Relaxed structures: Be3ZnSeTe3

Biaxial strain was applied to Be3ZnSeTe3 in the (100) plane. Positive strain is tensile. Indices refer to the conventional cell of the ordered crystal (Pm). The atoms and the rest of the lattice relaxed, so that the only stress is the imposed one.

Be3ZnSeTe3 (Pm), relaxed in HSE06:
{"group": "Pm", "cell": {"a": 6.925, "b": 3.985, "c": 6.942, "beta": 109.53}, "sites": [["Be", "1a", 0.5001, 0, 0.5006], ["Be", "1a", 0.9892, 0, 0.0082], ["Be", "1b", 0.5167, 0.5, 0.0069], ["Se", "1b", 0.8679, 0.5, 0.1061], ["Te", "1a", 0.3763, 0, 0.1271], ["Te", "1a", 0.8643, 0, 0.6378], ["Te", "1b", 0.3908, 0.5, 0.6322], ["Zn", "1b", 0.9947, 0.5, 0.4811]]}

Be3ZnSeTe3 (Pm), relaxed in HISS+SOC:
{"group": "Pm", "cell": {"a": 6.909, "b": 3.978, "c": 6.924, "beta": 109.53}, "sites": [["Be", "1a", 0.5001, 0, 0.5004], ["Be", "1a", 0.9891, 0, 0.0082], ["Be", "1b", 0.5168, 0.5, 0.0069], ["Se", "1b", 0.8683, 0.5, 0.1072], ["Te", "1a", 0.3762, 0, 0.1269], ["Te", "1a", 0.8647, 0, 0.637], ["Te", "1b", 0.3901, 0.5, 0.6317], ["Zn", "1b", 0.9947, 0.5, 0.4816]]}

Be3ZnSeTe3 (Pm), -2% biaxial strain in the (100) plane, relaxed in HSE06:
{"group": "Pm", "cell": {"a": 6.804, "b": 3.906, "c": 6.969, "beta": 108.98}, "sites": [["Be", "1a", 0.0087, 0, 0.9882], ["Be", "1a", 0.4999, 0, 0.5021], ["Be", "1b", 0.0085, 0.5, 0.5175], ["Se", "1b", 0.1056, 0.5, 0.866], ["Te", "1a", 0.1256, 0, 0.3731], ["Te", "1a", 0.6366, 0, 0.862], ["Te", "1b", 0.6326, 0.5, 0.3908], ["Zn", "1b", 0.4826, 0.5, 0.0003]]}

Be3ZnSeTe3 (Pm), -2% biaxial strain in the (100) plane, relaxed in PBEsol:
{"group": "Pm", "cell": {"a": 6.752, "b": 3.885, "c": 6.923, "beta": 108.93}, "sites": [["Be", "1a", 0.0099, 0, 0.9888], ["Be", "1a", 0.4992, 0, 0.5018], ["Be", "1b", 0.0089, 0.5, 0.5179], ["Se", "1b", 0.1063, 0.5, 0.8663], ["Te", "1a", 0.1247, 0, 0.3724], ["Te", "1a", 0.6361, 0, 0.8624], ["Te", "1b", 0.6322, 0.5, 0.3899], ["Zn", "1b", 0.4827, 0.5, 0.0005]]}

Be3ZnSeTe3 (Pm), -2% biaxial strain in the (100) plane, relaxed in r2SCAN:
{"group": "Pm", "cell": {"a": 6.81, "b": 3.919, "c": 6.978, "beta": 108.95}, "sites": [["Be", "1a", 0.0089, 0, 0.9881], ["Be", "1a", 0.4997, 0, 0.502], ["Be", "1b", 0.0085, 0.5, 0.5177], ["Se", "1b", 0.1073, 0.5, 0.8667], ["Te", "1a", 0.1253, 0, 0.3731], ["Te", "1a", 0.6354, 0, 0.8629], ["Te", "1b", 0.6317, 0.5, 0.3893], ["Zn", "1b", 0.4832, 0.5, 0.0002]]}

Be3ZnSeTe3 (Pm), -1% biaxial strain in the (100) plane, relaxed in HSE06:
{"group": "Pm", "cell": {"a": 6.873, "b": 3.946, "c": 6.946, "beta": 109.26}, "sites": [["Be", "1a", 0.0085, 0, 0.9888], ["Be", "1a", 0.5003, 0, 0.501], ["Be", "1b", 0.0076, 0.5, 0.5171], ["Se", "1b", 0.1058, 0.5, 0.867], ["Te", "1a", 0.1264, 0, 0.3748], ["Te", "1a", 0.6373, 0, 0.8631], ["Te", "1b", 0.6324, 0.5, 0.3907], ["Zn", "1b", 0.4818, 0.5, 0.9973]]}

Be3ZnSeTe3 (Pm), -1% biaxial strain in the (100) plane, relaxed in PBEsol:
{"group": "Pm", "cell": {"a": 6.821, "b": 3.925, "c": 6.898, "beta": 109.2}, "sites": [["Be", "1a", 0.0097, 0, 0.9894], ["Be", "1a", 0.4996, 0, 0.5006], ["Be", "1b", 0.008, 0.5, 0.5174], ["Se", "1b", 0.1065, 0.5, 0.8675], ["Te", "1a", 0.1257, 0, 0.3743], ["Te", "1a", 0.6367, 0, 0.8637], ["Te", "1b", 0.632, 0.5, 0.3898], ["Zn", "1b", 0.4818, 0.5, 0.9973]]}

Be3ZnSeTe3 (Pm), -1% biaxial strain in the (100) plane, relaxed in r2SCAN:
{"group": "Pm", "cell": {"a": 6.879, "b": 3.959, "c": 6.955, "beta": 109.22}, "sites": [["Be", "1a", 0.0087, 0, 0.9887], ["Be", "1a", 0.5001, 0, 0.501], ["Be", "1b", 0.0077, 0.5, 0.5173], ["Se", "1b", 0.1075, 0.5, 0.8677], ["Te", "1a", 0.1261, 0, 0.3747], ["Te", "1a", 0.636, 0, 0.864], ["Te", "1b", 0.6316, 0.5, 0.3893], ["Zn", "1b", 0.4824, 0.5, 0.9973]]}

Be3ZnSeTe3 (Pm), +1% biaxial strain in the (100) plane, relaxed in HSE06:
{"group": "Pm", "cell": {"a": 6.905, "b": 4.025, "c": 7.012, "beta": 109.8}, "sites": [["Be", "1a", 0.4992, 0, 0.5008], ["Be", "1a", 0.9895, 0, 0.0079], ["Be", "1b", 0.5163, 0.5, 0.0063], ["Se", "1b", 0.8687, 0.5, 0.1064], ["Te", "1a", 0.3774, 0, 0.1277], ["Te", "1a", 0.8655, 0, 0.6383], ["Te", "1b", 0.3911, 0.5, 0.6321], ["Zn", "1b", 0.9923, 0.5, 0.4807]]}

Be3ZnSeTe3 (Pm), +1% biaxial strain in the (100) plane, relaxed in PBEsol:
{"group": "Pm", "cell": {"a": 6.853, "b": 4.004, "c": 6.959, "beta": 109.76}, "sites": [["Be", "1a", 0.4985, 0, 0.5], ["Be", "1a", 0.9896, 0, 0.0089], ["Be", "1b", 0.5162, 0.5, 0.0065], ["Se", "1b", 0.8694, 0.5, 0.1073], ["Te", "1a", 0.3773, 0, 0.1272], ["Te", "1a", 0.8662, 0, 0.6376], ["Te", "1b", 0.3905, 0.5, 0.6317], ["Zn", "1b", 0.9923, 0.5, 0.4807]]}

Be3ZnSeTe3 (Pm), +1% biaxial strain in the (100) plane, relaxed in r2SCAN:
{"group": "Pm", "cell": {"a": 6.915, "b": 4.039, "c": 7.018, "beta": 109.76}, "sites": [["Be", "1a", 0.4991, 0, 0.5005], ["Be", "1a", 0.9894, 0, 0.0081], ["Be", "1b", 0.5166, 0.5, 0.0064], ["Se", "1b", 0.8692, 0.5, 0.1082], ["Te", "1a", 0.3772, 0, 0.1274], ["Te", "1a", 0.8663, 0, 0.6368], ["Te", "1b", 0.3897, 0.5, 0.6313], ["Zn", "1b", 0.9925, 0.5, 0.4813]]}

Be3ZnSeTe3 (Pm), +2% biaxial strain in the (100) plane, relaxed in HSE06:
{"group": "Pm", "cell": {"a": 6.886, "b": 4.065, "c": 7.081, "beta": 110.07}, "sites": [["Be", "1a", 0.4984, 0, 0.5009], ["Be", "1a", 0.9897, 0, 0.0074], ["Be", "1b", 0.516, 0.5, 0.0057], ["Se", "1b", 0.8693, 0.5, 0.1068], ["Te", "1a", 0.3785, 0, 0.1283], ["Te", "1a", 0.8665, 0, 0.6386], ["Te", "1b", 0.3914, 0.5, 0.6319], ["Zn", "1b", 0.9902, 0.5, 0.4803]]}

Be3ZnSeTe3 (Pm), +2% biaxial strain in the (100) plane, relaxed in PBEsol:
{"group": "Pm", "cell": {"a": 6.833, "b": 4.044, "c": 7.028, "beta": 110.03}, "sites": [["Be", "1a", 0.4976, 0, 0.5001], ["Be", "1a", 0.9896, 0, 0.0085], ["Be", "1b", 0.5157, 0.5, 0.006], ["Se", "1b", 0.8701, 0.5, 0.1078], ["Te", "1a", 0.3784, 0, 0.1278], ["Te", "1a", 0.8674, 0, 0.6379], ["Te", "1b", 0.3909, 0.5, 0.6317], ["Zn", "1b", 0.9902, 0.5, 0.4803]]}

Be3ZnSeTe3 (Pm), +2% biaxial strain in the (100) plane, relaxed in r2SCAN:
{"group": "Pm", "cell": {"a": 6.896, "b": 4.079, "c": 7.087, "beta": 110.03}, "sites": [["Be", "1a", 0.4983, 0, 0.5006], ["Be", "1a", 0.9897, 0, 0.0076], ["Be", "1b", 0.5163, 0.5, 0.0059], ["Se", "1b", 0.8698, 0.5, 0.1086], ["Te", "1a", 0.3782, 0, 0.128], ["Te", "1a", 0.8673, 0, 0.6371], ["Te", "1b", 0.39, 0.5, 0.6312], ["Zn", "1b", 0.9904, 0.5, 0.4809]]}

Be3ZnSeTe3 (Pm), +2% biaxial strain in the (100) plane, relaxed in HISS+SOC:
{"group": "Pm", "cell": {"a": 6.871, "b": 4.057, "c": 7.062, "beta": 110.07}, "sites": [["Be", "1a", 0.4984, 0, 0.5008], ["Be", "1a", 0.9896, 0, 0.0075], ["Be", "1b", 0.5162, 0.5, 0.0058], ["Se", "1b", 0.8696, 0.5, 0.108], ["Te", "1a", 0.3783, 0, 0.1281], ["Te", "1a", 0.8668, 0, 0.6377], ["Te", "1b", 0.3907, 0.5, 0.6315], ["Zn", "1b", 0.9904, 0.5, 0.4807]]}

Be3ZnSeTe3 (Pm), +2% biaxial strain in the (100) plane, other dimensions held, relaxed in HSE06:
{"group": "Pm", "cell": {"a": 6.94, "b": 4.065, "c": 7.081, "beta": 109.89}, "sites": [["Be", "1a", 0.4991, 0, 0.5009], ["Be", "1a", 0.9894, 0, 0.0072], ["Be", "1b", 0.5163, 0.5, 0.0059], ["Se", "1b", 0.8688, 0.5, 0.107], ["Te", "1a", 0.3778, 0, 0.1279], ["Te", "1a", 0.8657, 0, 0.6381], ["Te", "1b", 0.3911, 0.5, 0.6318], ["Zn", "1b", 0.9918, 0.5, 0.4812]]}

Be3ZnSeTe3 (Pm), +2% biaxial strain in the (100) plane, other dimensions held, relaxed in PBEsol:
{"group": "Pm", "cell": {"a": 6.89, "b": 4.044, "c": 7.028, "beta": 109.84}, "sites": [["Be", "1a", 0.4984, 0, 0.5001], ["Be", "1a", 0.9895, 0, 0.0083], ["Be", "1b", 0.5162, 0.5, 0.0062], ["Se", "1b", 0.8695, 0.5, 0.1079], ["Te", "1a", 0.3776, 0, 0.1274], ["Te", "1a", 0.8664, 0, 0.6374], ["Te", "1b", 0.3905, 0.5, 0.6315], ["Zn", "1b", 0.9919, 0.5, 0.4812]]}

Be3ZnSeTe3 (Pm), +2% biaxial strain in the (100) plane, other dimensions held, relaxed in r2SCAN:
{"group": "Pm", "cell": {"a": 6.95, "b": 4.079, "c": 7.087, "beta": 109.85}, "sites": [["Be", "1a", 0.499, 0, 0.5006], ["Be", "1a", 0.9894, 0, 0.0075], ["Be", "1b", 0.5166, 0.5, 0.0062], ["Se", "1b", 0.8693, 0.5, 0.1088], ["Te", "1a", 0.3776, 0, 0.1276], ["Te", "1a", 0.8665, 0, 0.6366], ["Te", "1b", 0.3897, 0.5, 0.631], ["Zn", "1b", 0.9919, 0.5, 0.4818]]}
